Relaxed structures: Ag2O

The amount of N in strained Ag2O was varied, by putting it in place of one O atom in cells of 24 and 12 atoms. In each cell the atoms and the lattice normal to the strained plane relaxed.

Ag2O (Cmme), under +1.6% of biaxial strain in the (110) plane, relaxed in r2SCAN (VASP):
{"group": "Cmme", "cell": {"a": 6.647, "b": 6.758, "c": 4.779}, "sites": [["Ag", "4c", 0, 0, 0], ["Ag", "4f", 0.25, 0.25, 0.5], ["O", "4g", 0, 0.25, 0.7539]]}

Ag2O (Cmme), under +1.6% of biaxial strain in the (110) plane, relaxed in LDA (SIESTA):
{"group": "Cmme", "cell": {"a": 6.229, "b": 6.758, "c": 4.779}, "sites": [["Ag", "4c", 0, 0, 0], ["Ag", "4f", 0.25, 0.25, 0.5], ["O", "4g", 0, 0.25, 0.7691]]}

N substituting for O in Ag2O (Cmme), under +1.6% of biaxial strain in the (110) plane, 12.5% N, relaxed in PBEsol (VASP):
{"group": "Fmm2", "cell": {"a": 12.729, "b": 13.516, "c": 9.557}, "sites": [["Ag", "8c", 0, 0.1217, 0.6227], ["Ag", "8c", 0, 0.1261, 0.1241], ["Ag", "8d", 0.1219, 0, 0.3795], ["Ag", "8d", 0.1264, 0, 0.8762], ["Ag", "16e", 0.125, 0.2495, 0.8735], ["Ag", "16e", 0.25, 0.1244, 0.1251], ["N", "4a", 0, 0, 0.5079], ["O", "4a", 0, 0, 0.007], ["O", "8b", 0.25, 0.25, 0.0065], ["O", "8c", 0, 0.2478, 0.7407], ["O", "8d", 0.2472, 0, 0.2458]]}

N substituting for O in Ag2O (Cmme), under +1.6% of biaxial strain in the (110) plane, 12.5% N, relaxed in r2SCAN (VASP):
{"group": "Fmm2", "cell": {"a": 13.159, "b": 13.516, "c": 9.557}, "sites": [["Ag", "8c", 0, 0.1217, 0.6226], ["Ag", "8c", 0, 0.1256, 0.125], ["Ag", "8d", 0.1217, 0, 0.3783], ["Ag", "8d", 0.1258, 0, 0.8752], ["Ag", "16e", 0.1249, 0.25, 0.8737], ["Ag", "16e", 0.2499, 0.1246, 0.6256], ["N", "4a", 0, 0, 0.5037], ["O", "4a", 0, 0, 0.0033], ["O", "8b", 0.25, 0.25, 0.0031], ["O", "8c", 0, 0.2478, 0.7445], ["O", "8d", 0.2475, 0, 0.2492]]}

N substituting for O in Ag2O (Cmme), under +1.6% of biaxial strain in the (110) plane, 25% N, relaxed in PBEsol (VASP):
12
Lattice="0 0 6.2861 -4.7787 3.3791 -3.1431 -4.7787 -3.3791 3.1431" pbc="T T T"
O -4.851 0 0
O -0.087 0 0
Ag -5.983 1.679 0
Ag -8.346 0 1.593
Ag -3.574 0 1.569
Ag -5.993 -1.662 3.143
N -7.092 0 3.143
O -2.302 0 3.143
Ag -5.993 1.662 3.143
Ag -8.346 0 4.693
Ag -3.574 0 4.717
Ag -5.983 -1.679 6.286

N substituting for O in Ag2O (Cmme), under +1.6% of biaxial strain in the (110) plane, 25% N, relaxed in r2SCAN (VASP):
12
Lattice="0 0 6.5074 -4.7787 3.3791 -3.2537 -4.7787 -3.3791 3.2537" pbc="T T T"
O -4.822 0 0
O -0.043 0 0
Ag -5.986 1.681 0
Ag -8.342 0 1.65
Ag -3.583 0 1.626
Ag -5.986 -1.663 3.254
N -7.122 0 3.254
O -2.344 0 3.254
Ag -5.986 1.663 3.254
Ag -8.342 0 4.857
Ag -3.583 0 4.881
Ag -5.986 -1.681 6.507

N substituting for O in Ag2O (Cmme), under +1.6% of biaxial strain in the (110) plane, 25% N, relaxed in LDA (SIESTA):
12
Lattice="0 0 6.1016 -4.7787 3.3791 -3.0508 -4.7787 -3.3791 3.0508" pbc="T T T"
O -4.893 0 0
O -0.11 0 0
Ag -6.006 1.67 0
Ag -8.334 0 1.543
Ag -3.588 0 1.528
Ag -5.976 -1.665 3.051
N -7.041 0 3.051
O -2.273 0 3.051
Ag -5.976 1.665 3.051
Ag -8.334 0 4.559
Ag -3.588 0 4.573
Ag -6.006 -1.67 6.102
